Relaxed structures: Rb2PbO3

In Rb2PbO3, one Pb atom in 4 was replaced by Ga, In or Sn. All runs used one cell of 24 atoms, in which the atoms and the lattice relaxed.

Rb2PbO3 (Pnma), relaxed in r2SCAN (our DFT code):
{"group": "Pnma", "cell": {"a": 6.06, "b": 10.907, "c": 7.396}, "sites": [["O", "4c", 0.163, 0.75, 0.8887], ["O", "8d", 0.0066, 0.1201, 0.729], ["Pb", "4c", 0.2346, 0.75, 0.1572], ["Rb", "8d", 0.2343, 0.087, 0.1077]]}

Rb2PbO3 (Pnma), relaxed in PBEsol (our DFT code):
{"group": "Pnma", "cell": {"a": 6.061, "b": 10.889, "c": 7.304}, "sites": [["O", "4c", 0.1521, 0.75, 0.8853], ["O", "8d", 0.008, 0.1194, 0.726], ["Pb", "4c", 0.2317, 0.75, 0.1562], ["Rb", "8d", 0.2334, 0.0869, 0.1088]]}

Rb2PbO3 (Pnma), relaxed in vdW-DF3-opt1 (Quantum ESPRESSO):
{"group": "Pnma", "cell": {"a": 6.064, "b": 10.841, "c": 7.276}, "sites": [["O", "4c", 0.1531, 0.75, 0.8827], ["O", "8d", 0.0051, 0.1183, 0.7261], ["Pb", "4c", 0.235, 0.75, 0.1547], ["Rb", "8d", 0.2327, 0.0864, 0.1067]]}

Rb2PbO3 (Pnma), relaxed in r2SCAN+rVV10 (our DFT code):
{"group": "Pnma", "cell": {"a": 6.029, "b": 10.808, "c": 7.335}, "sites": [["O", "4c", 0.1632, 0.75, 0.8862], ["O", "8d", 0.0047, 0.119, 0.7289], ["Pb", "4c", 0.2365, 0.75, 0.1561], ["Rb", "8d", 0.2339, 0.0868, 0.1062]]}

Ga substituting for Pb in Rb2PbO3 (Pnma), 1 in 4, spin-polarized, relaxed in r2SCAN (our DFT code):
24
Lattice="-5.9387 0 0.0003 0.0002 0 -7.4091 0 -10.757 0" pbc="T T T"
Rb -4.488 -4.42 -6.69
Rb -4.488 -0.958 -6.69
O -1.252 -2.689 -6.603
Pb -4.507 -8.068 -6.275
O -2.965 -9.494 -5.729
O -2.965 -6.641 -5.729
O -5.935 -9.494 -5.425
O -5.935 -6.642 -5.425
Pb -1.537 -8.068 -4.873
Rb -1.489 -4.426 -4.44
Rb -1.489 -0.953 -4.44
O -4.295 -2.689 -4.239
Rb -4.362 -9.849 -2.923
O -1.936 -8.068 -2.885
Rb -4.362 -6.286 -2.923
Ga -4.394 -2.689 -2.324
O -5.785 -4.031 -1.938
O -5.785 -1.348 -1.938
O -3.019 -4.03 -1.849
O -3.019 -1.348 -1.849
Pb -1.418 -2.689 -1.243
Rb -1.39 -9.857 -0.814
O -4.932 -8.068 -0.848
Rb -1.39 -6.279 -0.814

Ga substituting for Pb in Rb2PbO3 (Pnma), 1 in 4, spin-polarized, relaxed in PBEsol (our DFT code):
24
Lattice="-5.9154 0 0.0053 0.0064 0 -7.2965 0 -10.7868 0" pbc="T T T"
Rb -4.48 -4.42 -6.524
Rb -4.48 -0.974 -6.524
O -1.123 -2.697 -6.446
Pb -4.514 -8.09 -6.203
O -2.965 -9.521 -5.679
O -2.965 -6.659 -5.679
O -0.011 -9.522 -5.324
O -0.011 -6.658 -5.324
Pb -1.555 -8.09 -4.793
Rb -1.533 -4.456 -4.377
Rb -1.533 -0.938 -4.377
O -4.124 -2.697 -4.228
Rb -4.339 -9.9 -2.889
Rb -4.339 -6.28 -2.889
O -2.024 -8.09 -2.816
Ga -4.34 -2.697 -2.372
O -5.737 -4.043 -1.913
O -5.737 -1.351 -1.913
O -2.981 -4.043 -1.765
O -2.981 -1.35 -1.765
Pb -1.374 -2.697 -1.201
O -5.005 -8.09 -0.879
Rb -1.378 -9.879 -0.807
Rb -1.378 -6.301 -0.807

Ga substituting for Pb in Rb2PbO3 (Pnma), 1 in 4, spin-polarized, relaxed in r2SCAN+rVV10 (our DFT code):
24
Lattice="-5.901 0 -0.0006 -0.001 0 -7.3563 0 -10.6627 0" pbc="T T T"
Rb -4.464 -4.37 -6.628
Rb -4.464 -0.961 -6.628
O -1.239 -2.666 -6.54
Pb -4.472 -7.997 -6.244
O -2.942 -9.423 -5.687
O -2.942 -6.571 -5.687
O -5.893 -9.423 -5.394
O -5.893 -6.571 -5.394
Pb -1.521 -7.997 -4.832
Rb -1.489 -4.385 -4.401
Rb -1.489 -0.946 -4.401
O -4.259 -2.666 -4.229
Rb -4.336 -9.761 -2.919
Rb -4.336 -6.233 -2.919
O -1.922 -7.997 -2.849
Ga -4.369 -2.666 -2.327
O -5.754 -4.006 -1.928
O -5.754 -1.326 -1.928
O -3.005 -4.005 -1.831
O -3.005 -1.326 -1.831
Pb -1.413 -2.666 -1.227
O -4.899 -7.997 -0.865
Rb -1.381 -9.772 -0.798
Rb -1.381 -6.222 -0.798

Ga substituting for Pb in Rb2PbO3 (Pnma), 1 in 4, spin-polarized, relaxed in HSE06 (our DFT code):
24
Lattice="-5.9316 0 0.0018 0.0021 0 -7.4363 0 -10.8154 0" pbc="T T T"
Rb -4.48 -4.465 -6.739
Rb -4.48 -0.943 -6.739
O -1.235 -2.704 -6.646
Pb -4.513 -8.112 -6.281
O -2.97 -9.518 -5.753
O -2.97 -6.705 -5.753
O -0.004 -9.517 -5.43
O -0.004 -6.706 -5.43
Pb -1.547 -8.112 -4.894
Rb -1.473 -4.453 -4.471
Rb -1.473 -0.955 -4.471
O -4.28 -2.704 -4.256
Rb -4.356 -9.905 -2.91
O -1.951 -8.112 -2.92
Rb -4.356 -6.318 -2.91
Ga -4.38 -2.704 -2.311
O -5.778 -4.036 -1.938
O -2.998 -4.035 -1.85
O -5.778 -1.372 -1.938
O -2.998 -1.373 -1.85
Pb -1.407 -2.704 -1.245
Rb -1.392 -9.904 -0.831
O -4.938 -8.112 -0.814
Rb -1.392 -6.319 -0.831

In substituting for Pb in Rb2PbO3 (Pnma), 1 in 4, spin-polarized, relaxed in r2SCAN (our DFT code):
24
Lattice="-6.0753 0 0.0189 0.0229 0 -7.3329 0 -10.9197 0" pbc="T T T"
Rb -4.629 -4.58 -6.633
Rb -4.629 -0.88 -6.633
O -1.005 -2.73 -6.471
Pb -4.633 -8.19 -6.159
O -3.061 -9.61 -5.648
O -3.061 -6.77 -5.648
O -0.023 -9.607 -5.342
O -0.023 -6.773 -5.342
Pb -1.596 -8.19 -4.817
O -4.139 -2.73 -4.463
Rb -1.563 -4.557 -4.405
Rb -1.563 -0.903 -4.405
Rb -4.447 -9.997 -2.853
Rb -4.447 -6.383 -2.853
O -2.047 -8.19 -2.84
In -4.465 -2.73 -2.339
O -6.009 -4.149 -1.941
O -6.009 -1.311 -1.941
O -2.97 -4.142 -1.725
O -2.97 -1.318 -1.725
Pb -1.405 -2.73 -1.171
Rb -1.423 -9.982 -0.802
O -5.088 -8.19 -0.809
Rb -1.423 -6.397 -0.802

In substituting for Pb in Rb2PbO3 (Pnma), 1 in 4, spin-polarized, relaxed in PBEsol (our DFT code):
24
Lattice="-6.0246 0 0.0068 0.0082 0 -7.2834 0 -10.8907 0" pbc="T T T"
Rb -4.591 -4.519 -6.541
Rb -4.591 -0.926 -6.541
O -0.999 -2.723 -6.416
Pb -4.619 -8.168 -6.142
O -3.05 -9.593 -5.636
O -3.05 -6.743 -5.636
O -0.039 -9.593 -5.287
O -0.039 -6.743 -5.287
Pb -1.608 -8.168 -4.772
O -4.033 -2.723 -4.481
Rb -1.59 -4.518 -4.391
Rb -1.59 -0.927 -4.391
Rb -4.418 -9.973 -2.847
O -2.093 -8.168 -2.797
Rb -4.418 -6.363 -2.847
In -4.402 -2.723 -2.446
O -5.944 -4.142 -1.942
O -5.944 -1.303 -1.942
O -2.94 -4.139 -1.697
O -2.94 -1.306 -1.697
Pb -1.381 -2.723 -1.167
Rb -1.407 -9.947 -0.789
O -5.102 -8.168 -0.839
Rb -1.407 -6.389 -0.789

In substituting for Pb in Rb2PbO3 (Pnma), 1 in 4, spin-polarized, relaxed in r2SCAN+rVV10 (our DFT code):
24
Lattice="-6.0418 0 0.0191 0.0231 0 -7.272 0 -10.8307 0" pbc="T T T"
Rb -4.607 -4.541 -6.579
Rb -4.607 -0.875 -6.579
O -0.984 -2.708 -6.401
Pb -4.599 -8.123 -6.116
O -3.036 -9.542 -5.602
O -3.036 -6.704 -5.602
O -0.015 -9.54 -5.296
O -0.015 -6.706 -5.296
Pb -1.579 -8.123 -4.768
Rb -1.566 -4.518 -4.364
O -4.098 -2.708 -4.443
Rb -1.566 -0.898 -4.364
Rb -4.422 -9.916 -2.838
O -2.041 -8.123 -2.797
Rb -4.422 -6.33 -2.838
In -4.446 -2.708 -2.333
O -5.984 -4.125 -1.933
O -5.984 -1.29 -1.933
O -2.961 -4.118 -1.705
O -2.961 -1.297 -1.705
Pb -1.402 -2.708 -1.155
Rb -1.413 -9.902 -0.783
O -5.065 -8.123 -0.82
Rb -1.413 -6.344 -0.783

In substituting for Pb in Rb2PbO3 (Pnma), 1 in 4, spin-polarized, relaxed in HSE06 (our DFT code):
24
Lattice="-6.0689 0 0.0151 0.0182 0 -7.3592 0 -10.9738 0" pbc="T T T"
Rb -4.63 -4.61 -6.666
Rb -4.63 -0.877 -6.666
O -0.99 -2.743 -6.52
Pb -4.649 -8.23 -6.175
O -3.079 -9.63 -5.668
O -3.079 -6.831 -5.668
O -0.044 -9.627 -5.359
O -0.044 -6.834 -5.359
Pb -1.616 -8.23 -4.843
O -4.136 -2.743 -4.468
Rb -1.544 -4.581 -4.435
Rb -1.544 -0.906 -4.435
Rb -4.447 -10.044 -2.85
O -2.054 -8.23 -2.877
Rb -4.447 -6.417 -2.85
In -4.449 -2.743 -2.329
O -5.997 -4.148 -1.95
O -5.997 -1.339 -1.95
O -2.948 -4.142 -1.727
O -2.948 -1.345 -1.727
Pb -1.392 -2.743 -1.172
Rb -1.427 -10.029 -0.824
O -5.089 -8.23 -0.787
Rb -1.427 -6.431 -0.824

Sn substituting for Pb in Rb2PbO3 (Pnma), 1 in 4, relaxed in r2SCAN (our DFT code):
24
Lattice="-5.9882 0 -0.0045 -0.0054 0 -7.4145 0 -10.8501 0" pbc="T T T"
Rb -4.57 -4.451 -6.58
O -1.08 -2.713 -6.603
Rb -4.57 -0.974 -6.58
Pb -4.574 -8.138 -6.277
O -3.02 -9.557 -5.732
O -3.02 -6.718 -5.732
O -0.028 -9.559 -5.418
O -0.028 -6.717 -5.418
Pb -1.579 -8.138 -4.876
Rb -1.582 -4.464 -4.488
Rb -1.582 -0.961 -4.488
O -4.102 -2.713 -4.418
Rb -4.406 -9.914 -2.93
O -1.994 -8.138 -2.887
Rb -4.406 -6.362 -2.93
Sn -4.399 -2.713 -2.502
O -5.879 -4.082 -1.998
O -5.879 -1.343 -1.998
O -3.004 -4.083 -1.762
O -3.004 -1.342 -1.762
Pb -1.407 -2.713 -1.193
Rb -1.403 -9.926 -0.806
O -5.005 -8.138 -0.845
Rb -1.403 -6.349 -0.806

Sn substituting for Pb in Rb2PbO3 (Pnma), 1 in 4, relaxed in PBEsol (our DFT code):
24
Lattice="-5.9927 0 -0.0054 -0.0066 0 -7.3204 0 -10.8346 0" pbc="T T T"
Rb -4.586 -4.448 -6.493
O -0.999 -2.709 -6.494
Rb -4.586 -0.969 -6.493
Pb -4.597 -8.126 -6.203
O -3.032 -9.551 -5.683
O -3.032 -6.701 -5.683
O -0.038 -9.553 -5.323
O -0.038 -6.699 -5.323
Pb -1.6 -8.126 -4.806
Rb -1.597 -4.459 -4.44
O -4.025 -2.709 -4.392
Rb -1.597 -0.958 -4.44
Rb -4.403 -9.902 -2.884
Rb -4.403 -6.35 -2.884
O -2.069 -8.126 -2.825
Sn -4.383 -2.709 -2.48
O -5.874 -4.086 -2.001
O -5.874 -1.332 -2.001
O -2.995 -4.087 -1.713
O -2.995 -1.331 -1.713
Pb -1.388 -2.709 -1.171
O -5.081 -8.126 -0.857
Rb -1.399 -9.912 -0.803
Rb -1.399 -6.34 -0.803

Sn substituting for Pb in Rb2PbO3 (Pnma), 1 in 4, relaxed in vdW-DF3-opt1 (Quantum ESPRESSO):
24
Lattice="-5.994 0 -0.0055 -0.0068 0 -7.3015 0 -10.7823 0" pbc="T T T"
Rb -4.587 -4.429 -6.491
O -1.01 -2.696 -6.459
Rb -4.587 -0.962 -6.491
Pb -4.58 -8.087 -6.2
O -3.018 -9.518 -5.664
O -3.018 -6.656 -5.664
O -0.023 -9.519 -5.317
O -0.023 -6.654 -5.317
Pb -1.582 -8.087 -4.786
Rb -1.599 -4.442 -4.412
O -4.039 -2.696 -4.396
Rb -1.599 -0.949 -4.412
Rb -4.401 -9.856 -2.895
Rb -4.401 -6.317 -2.895
O -2.056 -8.087 -2.802
Sn -4.404 -2.696 -2.481
O -5.895 -4.078 -1.993
O -5.895 -1.313 -1.993
O -3.013 -4.079 -1.706
O -3.013 -1.312 -1.706
Pb -1.408 -2.696 -1.156
O -5.069 -8.087 -0.875
Rb -1.395 -9.87 -0.787
Rb -1.395 -6.304 -0.787

Sn substituting for Pb in Rb2PbO3 (Pnma), 1 in 4, relaxed in r2SCAN+rVV10 (our DFT code):
24
Lattice="-5.9561 0 -0.0047 -0.0056 0 -7.3594 0 -10.7512 0" pbc="T T T"
Rb -4.545 -4.409 -6.542
O -1.078 -2.688 -6.535
Rb -4.545 -0.966 -6.542
Pb -4.54 -8.063 -6.24
O -2.995 -9.482 -5.69
O -2.995 -6.645 -5.69
O -0.019 -9.484 -5.38
O -0.019 -6.643 -5.38
Pb -1.561 -8.063 -4.833
Rb -1.574 -4.424 -4.442
O -4.085 -2.688 -4.4
Rb -1.574 -0.951 -4.442
Rb -4.381 -9.823 -2.921
Rb -4.381 -6.304 -2.921
O -1.98 -8.063 -2.849
Sn -4.386 -2.688 -2.488
O -5.858 -4.057 -1.984
O -5.858 -1.319 -1.984
O -2.997 -4.058 -1.746
O -2.997 -1.318 -1.746
Pb -1.409 -2.688 -1.175
O -4.975 -8.063 -0.858
Rb -1.395 -9.836 -0.79
Rb -1.395 -6.29 -0.79

Sn substituting for Pb in Rb2PbO3 (Pnma), 1 in 4, relaxed in HSE06 (our DFT code):
24
Lattice="-5.978 0 -0.0045 -0.0053 0 -7.4277 0 -10.9164 0" pbc="T T T"
Rb -4.56 -4.479 -6.579
O -1.055 -2.729 -6.639
Rb -4.56 -0.979 -6.579
Pb -4.585 -8.187 -6.278
O -3.03 -9.587 -5.748
O -3.03 -6.788 -5.748
O -0.043 -9.588 -5.418
O -0.043 -6.786 -5.418
Pb -1.595 -8.187 -4.89
Rb -1.577 -4.489 -4.511
Rb -1.577 -0.97 -4.511
O -4.069 -2.729 -4.413
Rb -4.404 -9.974 -2.918
O -2.014 -8.187 -2.916
Rb -4.404 -6.401 -2.918
Sn -4.373 -2.729 -2.505
O -5.857 -4.085 -2.007
O -5.857 -1.374 -2.007
O -2.976 -4.086 -1.761
O -2.976 -1.373 -1.761
Pb -1.385 -2.729 -1.202
Rb -1.408 -9.979 -0.82
O -5.017 -8.187 -0.819
Rb -1.408 -6.395 -0.82
